Relaxed structures: ReB2

Films of ReB2 with (10-10) faces were cut to different thicknesses. Each has the bulk's composition, and bare surfaces. The in-plane lattice was held at the bulk's, and all atoms relaxed.

The (10-10) surface of ReB2 (P63/mmc), 5.0 Å film, relaxed in PBEsol (GPAW):
12
Lattice="2.892 0 0 0 7.4496 0 0 0 16.3434" pbc="T T F"
B 1.446 0.346 6.645
B 1.446 3.379 6.645
Re 1.446 5.587 6.698
B 0 4.067 7.227
B 0 7.107 7.227
Re 0 1.862 7.33
Re 0 5.587 9.014
B 0 0.342 9.116
B 0 3.383 9.116
Re 1.446 1.862 9.646
B 1.446 4.071 9.698
B 1.446 7.104 9.698

The (10-10) surface of ReB2 (P63/mmc), 7.5 Å film, relaxed in PBEsol (GPAW):
18
Lattice="2.892 0 0 0 7.4496 0 0 0 18.8509" pbc="T T F"
B 1.446 0.336 6.646
B 1.446 3.389 6.646
Re 1.446 5.587 6.659
Re 0 1.862 7.332
B 0 4.081 7.27
B 0 7.093 7.27
B 0 0.347 9.005
B 0 3.378 9.005
Re 0 5.587 9.033
Re 1.446 1.862 9.818
B 1.446 4.072 9.845
B 1.446 7.102 9.845
Re 1.446 5.587 11.519
B 1.446 0.356 11.581
B 1.446 3.368 11.581
Re 0 1.862 12.192
B 0 4.06 12.205
B 0 7.114 12.205

The (10-10) surface of ReB2 (P63/mmc), 10.0 Å film, relaxed in PBEsol (GPAW):
24
Lattice="2.892 0 0 0 7.4496 0 0 0 21.3584" pbc="T T F"
B 1.446 0.34 6.649
B 1.446 3.385 6.649
Re 1.446 5.587 6.655
B 0 4.08 7.269
B 0 7.094 7.269
Re 0 1.862 7.352
B 0 0.346 9.008
B 0 3.379 9.008
Re 0 5.587 9.014
Re 1.446 1.862 9.811
B 1.446 4.087 9.848
B 1.446 7.088 9.848
B 1.446 0.362 11.51
B 1.446 3.363 11.51
Re 1.446 5.587 11.548
Re 0 1.862 12.344
B 0 4.07 12.35
B 0 7.104 12.35
Re 0 5.587 14.007
B 0 0.355 14.089
B 0 3.369 14.089
Re 1.446 1.862 14.703
B 1.446 4.065 14.709
B 1.446 7.109 14.709
